Crystal record: ScBi2AsSe4Te2 (Cm)

This crystal was built from ScSb3Se4Te2 (Cm; itself made from Sb2Se2Te by substitution) by replacing Sb by As, then replacing 66.7% of the As by Bi in an ordered pattern.

The geometry is from r2SCAN+D3(BJ) (our DFT code, 500 eV cutoff) under symmetry constraints. Single-point runs followed with the hybrid HSE06+D3(BJ) (VASP). Values from rVV10 (our DFT code) follow a separate relaxation.

Computing times, on virtual CPUs of a shared AMD EPYC server
Method | k-points | One run
r2SCAN+D3(BJ) (our DFT code) | 7×4×7 | 2.7 min on 2 CPUs
rVV10 (our DFT code) | 7×4×7 | 2.4 min on 1 CPU
r2SCAN+rVV10 (VASP) | 7×4×7 | not given
HSE06+D3(BJ) (VASP) | 4×2×4 | not given
One run is the wall time to compute the 10-atom cell from scratch, at fixed geometry with those k-points, plus any analysis of its bands, orbitals and charges, which differs between methods.

Spin-orbit coupling is left out of the properties listed below, though the crystal holds Bi and Te.

Monoclinic, Cm (No. 8), with a = 19.721 Å, b = 4.028 Å, c = 7.142 Å, β = 96.2°
Sc 2a (0.0898, 0, 0.705)
Se 2a (0.0026, 0, 0.973), 2a (0.3379, 0, 0.087), 2a (0.5094, 0, 0.535), 2a (0.8434, 0, 0.635)
Bi 2a (0.9112, 0, 0.296), 2a (0.6061, 0, 0.200)
As 2a (0.4159, 0, 0.801)
Te 2a (0.1889, 0, 0.421), 2a (0.6820, 0, 0.876)

At 0 K, r2SCAN+D3(BJ) finds it unstable, with imaginary vibration at the zone centre (down to 51i cm⁻¹). Its r2SCAN+D3(BJ) energy of mixing from ScAs3Se4Te2 and ScBi3Se4Te2 in the Cm structure is +31 meV/atom.

Method | Band gap (eV) | Formation energy (eV/atom) | Volume per atom (Å³) | Harmonic-mean electron mass (m_e)
r2SCAN+D3(BJ) | 0.68 | −0.599 | 28.20 | 0.309
HSE06+D3(BJ) | 0.90 | n/a | n/a | n/a
rVV10 | 0.40 | −0.510 | 29.18 | 0.288

In r2SCAN+D3(BJ) the valence edge is mainly Se p and Te p. The machine-learned potential PET-OMAD-S+D3(BJ) disagrees on the volume per atom, giving 25.54 Å³.